Computed properties of CoNiRhAl (I-4m2)

This crystal was built from CoNiCuAl (I-4m2; itself made from Co2NiAl by substitution) by replacing Cu by Rh.

How was it computed?
The geometry is from PBEsol (VASP, 500 eV cutoff) under symmetry constraints. Single-point runs followed with LAK (VASP).

Computing times, on virtual CPUs of a shared server
Method | k-points | One run
PBEsol (VASP) | 15×15×15 | 2.5 min on 4 CPUs
LAK (VASP) | 15×15×15 | 17 min on 6 CPUs
One run is the wall time to compute the 4-atom cell from scratch, at fixed geometry with those k-points, plus any analysis of its bands, orbitals and charges, which differs between methods.

The plasma energy is the unscreened one, from the bands' slopes on the Fermi surface, which was sampled on a fine grid of its own, and not on the k-mesh. It is not the plasmon's energy, which is shifted by transitions between bands. Among metals that have been measured, Drude fits to optical data mostly come within 10% of such values for simple and noble metals. They are up to about 40% lower for transition metals and their compounds, and lower still for strongly correlated ones. The mean over directions is a root mean square. Bulk CoNiRhAl was computed with parallel spins. At its relaxed geometry under PBEsol, one antiparallel start ends about 35 meV per magnetic atom higher, and no other order was tried.

What does the calculation predict?
Property | Method and value
Formation energy (eV/atom) | PBEsol gives −0.347
Spin moment per atom (μB) | PBEsol gives 0.52, LAK gives 0.73
Volume per atom (Å³) | PBEsol gives 11.92
Drude plasma energy (mean over directions), in eV | PBEsol gives 4.85

It has no band gap in PBEsol, and the states at the Fermi level are mainly Co d, Ni d and Rh d. The machine-learned potential SevenNet-l3i5 has no result, as it relaxes the crystal to another structure.

Where are the atoms?
The crystal is tetragonal (I-4m2). Its primitive cell in extended XYZ format, in Å:
4
Lattice="-1.8443 1.8443 3.5035 1.8443 -1.8443 3.5035 1.8443 1.8443 -3.5035" pbc="T T T"
Al 0 0 0
Co 0 1.844 1.752
Ni 0 0 3.504
Rh 1.844 0 1.752